Relaxed structures: ScCuOS

In ScCuOS, every S atom was replaced by Se or Te. Each began in the structure of ScCuOS, and the atoms and the lattice relaxed within its symmetry.

ScCuOS (P4/nmm), relaxed in PBEsol (VASP):
{"group": "P4/nmm", "origin": 2, "cell": {"a": 3.607, "c": 8.128}, "sites": [["Cu", "2a", 0.25, 0.75, 0], ["O", "2b", 0.25, 0.75, 0.5], ["S", "2c", 0.25, 0.25, 0.1884], ["Sc", "2c", 0.25, 0.25, 0.6265]]}

ScCuOS (P4/nmm), relaxed in SCAN+rVV10 (VASP):
{"group": "P4/nmm", "origin": 2, "cell": {"a": 3.615, "c": 8.204}, "sites": [["Cu", "2a", 0.25, 0.75, 0], ["O", "2b", 0.25, 0.75, 0.5], ["S", "2c", 0.25, 0.25, 0.1876], ["Sc", "2c", 0.25, 0.25, 0.6262]]}

ScCuOS (P4/nmm), relaxed in HSE06 (VASP):
{"group": "P4/nmm", "origin": 2, "cell": {"a": 3.635, "c": 8.292}, "sites": [["Cu", "2a", 0.25, 0.75, 0], ["O", "2b", 0.25, 0.75, 0.5], ["S", "2c", 0.25, 0.25, 0.1891], ["Sc", "2c", 0.25, 0.25, 0.6224]]}

ScCuOSe (P4/nmm), relaxed in PBEsol (VASP):
{"group": "P4/nmm", "origin": 2, "cell": {"a": 3.659, "c": 8.598}, "sites": [["Cu", "2a", 0.25, 0.75, 0], ["O", "2b", 0.25, 0.75, 0.5], ["Sc", "2c", 0.25, 0.25, 0.6171], ["Se", "2c", 0.25, 0.25, 0.1956]]}

ScCuOSe (P4/nmm), relaxed in SCAN+rVV10 (VASP):
{"group": "P4/nmm", "origin": 2, "cell": {"a": 3.67, "c": 8.66}, "sites": [["Cu", "2a", 0.25, 0.75, 0], ["O", "2b", 0.25, 0.75, 0.5], ["Sc", "2c", 0.25, 0.25, 0.6166], ["Se", "2c", 0.25, 0.25, 0.1943]]}

ScCuOSe (P4/nmm), relaxed in HSE06 (VASP):
{"group": "P4/nmm", "origin": 2, "cell": {"a": 3.691, "c": 8.726}, "sites": [["Cu", "2a", 0.25, 0.75, 0], ["O", "2b", 0.25, 0.75, 0.5], ["Sc", "2c", 0.25, 0.25, 0.6139], ["Se", "2c", 0.25, 0.25, 0.1956]]}

ScCuOTe (P4/nmm), relaxed in SCAN+rVV10 (VASP):
{"group": "P4/nmm", "origin": 2, "cell": {"a": 3.777, "c": 9.247}, "sites": [["Cu", "2a", 0.25, 0.75, 0], ["O", "2b", 0.25, 0.75, 0.5], ["Sc", "2c", 0.25, 0.25, 0.6042], ["Te", "2c", 0.25, 0.25, 0.197]]}

ScCuOTe (P4/nmm), relaxed in HSE06 (VASP):
{"group": "P4/nmm", "origin": 2, "cell": {"a": 3.801, "c": 9.343}, "sites": [["Cu", "2a", 0.25, 0.75, 0], ["O", "2b", 0.25, 0.75, 0.5], ["Sc", "2c", 0.25, 0.25, 0.6013], ["Te", "2c", 0.25, 0.25, 0.1995]]}

ScCuOSe (P4/nmm), held on the lattice of ScCuOS, relaxed in r2SCAN (VASP):
{"group": "P4/nmm", "origin": 2, "cell": {"a": 3.632, "c": 8.262}, "sites": [["Cu", "2a", 0.25, 0.75, 0], ["O", "2b", 0.25, 0.75, 0.5], ["Sc", "2c", 0.25, 0.25, 0.6222], ["Se", "2c", 0.25, 0.25, 0.1975]]}

ScCuOSe (P4/nmm), held on the lattice of ScCuOS, relaxed in PBEsol (VASP):
{"group": "P4/nmm", "origin": 2, "cell": {"a": 3.607, "c": 8.128}, "sites": [["Cu", "2a", 0.25, 0.75, 0], ["O", "2b", 0.25, 0.75, 0.5], ["Sc", "2c", 0.25, 0.25, 0.6242], ["Se", "2c", 0.25, 0.25, 0.1996]]}

ScCuOSe (P4/nmm), held on the lattice of ScCuOS, relaxed in SCAN+rVV10 (VASP):
{"group": "P4/nmm", "origin": 2, "cell": {"a": 3.615, "c": 8.204}, "sites": [["Cu", "2a", 0.25, 0.75, 0], ["O", "2b", 0.25, 0.75, 0.5], ["Sc", "2c", 0.25, 0.25, 0.6238], ["Se", "2c", 0.25, 0.25, 0.1973]]}

ScCuOSe (P4/nmm), held on the lattice of ScCuOS, relaxed in HSE06 (VASP):
{"group": "P4/nmm", "origin": 2, "cell": {"a": 3.636, "c": 8.291}, "sites": [["Cu", "2a", 0.25, 0.75, 0], ["O", "2b", 0.25, 0.75, 0.5], ["Sc", "2c", 0.25, 0.25, 0.6201], ["Se", "2c", 0.25, 0.25, 0.1985]]}
